Relaxed structures: Au2CuSn3

In Au2CuSn3, every Sn atom was replaced by Ge or In. Each began in the structure of Au2CuSn3, and the atoms and the lattice relaxed within its symmetry.

Au2CuGe3 (P-3m1), held on the lattice of Au2CuSn3, relaxed in PBE (GPAW):
{"group": "P-3m1", "cell": {"a": 4.34, "c": 16.387}, "sites": [["Au", "1a", 0, 0, 0], ["Au", "1b", 0, 0, 0.5], ["Au", "2c", 0, 0, 0.3234], ["Cu", "2c", 0, 0, 0.1621], ["Ge", "2d", "1/3", "2/3", 0.086], ["Ge", "2d", "1/3", "2/3", 0.4109], ["Ge", "2d", "1/3", "2/3", 0.7624]]}
